Crystal record: Pr2Co9Ge3 (C2/c)

The starting structure is that of Ho2Pt9Ge3 (C2/c), with Ho replaced by Pr, and Pt replaced by Co.

Method
VASP relaxed the atoms and the lattice in PBE, with PBE PAW potentials (Co, Ge_d, Pr_3), a 520 eV cutoff, Gaussian smearing of 0.1 eV and 4×4×3 k-points along the computed cell's own vectors. The spins are collinear and spin–orbit coupling is left out, so no moment has an orbital part. An atom's moment is the part within a sphere round it, so the atoms' moments needn't add up to the cell's. In a test, such moments on V to Ni lay typically 0.2 to 0.4 μB from measured ordered moments.

Computing times, on virtual CPUs of a shared Intel Xeon server
Method | k-points | Work | Runs | Total CPU time
PBE (VASP) | 4×4×3 | 1 cell of 28 atoms, relaxed | 2 | 3.9 h
A total includes any relaxation, mostly from another method's geometry, and further runs for band edges, spin states, other properties or references, whose cells and meshes can differ.

The 4f electrons of Pr are frozen in the core, as in Pr³⁺, so no computed moment includes theirs. By Hund's rules the free ion has 3.2 μB, from spin and orbit together, and a crystal's field can lower that. The PBE formation energy is against the pure elements, each relaxed by the same method, and has no fitted corrections. In a test on known compounds, such values lay typically 0.05 eV per atom from measured enthalpies, and over 0.18 in one case of ten. It doesn't show whether the crystal is stable against other compounds.

Results
Net spin moment of the 28-atom cell, without the 4f electrons of Pr: PBE gives 15.70 μB
Formation energy: PBE gives −0.197 eV/atom
Volume: PBE gives 14.41 Å³ per atom

In PBE the state given has parallel spins, and no gap or one of under 0.1 eV. Its spins started with sizes of 2.5 μB on Co. The crystal was relaxed from a start with parallel spins. No other order was tried, so the true one is left open. The relaxation kept the symmetry of the atoms and their starting spins. Any distortions of under 0.02 Å were then averaged out.

Structure
The crystal is monoclinic, C2/c (No. 15), with a = 12.830 Å, b = 7.277 Å, c = 9.633 Å, β = 116.2°. These and the sites are of the conventional cell, and the computed one has 28 atoms.

Element | Site | Position | Spin moment in PBE, without the 4f electrons of Pr (μB)
Co | 8f | 0.4460, 0.0991, 0.0915 | 0.72
Co | 8f | 0.2177, 0.0778, 0.4315 | 0.45
Co | 4e | 0, 0.1129, 1/4 | 1.26
Co | 8f | 0.4077, 0.3331, 0.2517 | 1.05
Co | 8f | 0.4242, 0.4210, 0.0059 | 1.40
Ge | 8f | 0.0899, 0.2779, 0.4999 | −0.04
Ge | 4c | 1/4, 1/4, 0 | −0.05
Pr | 8f | 0.1727, 0.4111, 0.2461 | −0.10